CdIn2TeSSe2 (P1)

CdIn2TeSSe2 was modelled from CdIn2S2Se2 (C2) by replacing 50% of the S by Te in an ordered pattern.

We optimised the atoms and lattice with plane-wave r2SCAN in our DFT code. We then ran the hybrid HSE06 (VASP) on the result. For comparison we relaxed it with PBEsol (our DFT code).

Computing times, on virtual CPUs of a shared Intel Xeon server
Method | k-points | One run
r2SCAN (our DFT code) | 5×5×7 | 2.9 min on 2 CPUs
PBEsol (our DFT code) | 5×5×7 | 1.7 min on 2 CPUs
r2SCAN+D3(BJ) (our DFT code) | 5×5×7 | 3.2 min on 2 CPUs
mTASK (VASP) | 5×5×7 | not given
r2SCANh (VASP) | 3×3×4 | not given
HSE06 (VASP) | 3×3×4 | not given
One run is the wall time to compute the 7-atom cell from scratch, at fixed geometry with those k-points, plus any analysis of its bands, orbitals and charges, which differs between methods.

Spin-orbit coupling is left out of the properties listed below, though the crystal holds Te. The formation energy's elemental references include the S8 molecule.

The crystal is triclinic (P1). Its primitive cell in fractional coordinates:
a, b, c = 7.323, 7.264, 6.017 Å; α, β, γ = 113.4°, 115.91°, 108.42°
Te 0.0845 0.3649 0.9422
S 0.6314 0.8718 0.0098
Se 0.8773 0.5989 0.4999
Se 0.4109 0.1338 0.519
Cd 0.9962 0.9859 0.0011
In 0.5142 0.5052 0.0019
In 0.2657 0.7593 0.5261

Property | r2SCAN | HSE06 | PBEsol
Band gap (eV) | 1.36 | 1.76 | 0.81
Formation energy (eV/atom) | −0.685 | n/a | −0.493
Volume per atom (Å³) | 30.39 | n/a | 29.12
Mean static permittivity | 10.2 | n/a | n/a
Harmonic-mean electron mass (m_e) | 0.157 | n/a | n/a

In r2SCAN the gap is direct; the valence edge is mainly Te p and Se p. mTASK in the program VASP disagrees on the band gap, giving 2.28 eV.

At 0 K, r2SCAN finds no imaginary vibration at the zone centre. Its r2SCAN energy of mixing from CdIn2S2Se2 and CdIn2Te2Se2 in the C2 structure is +4 meV/atom.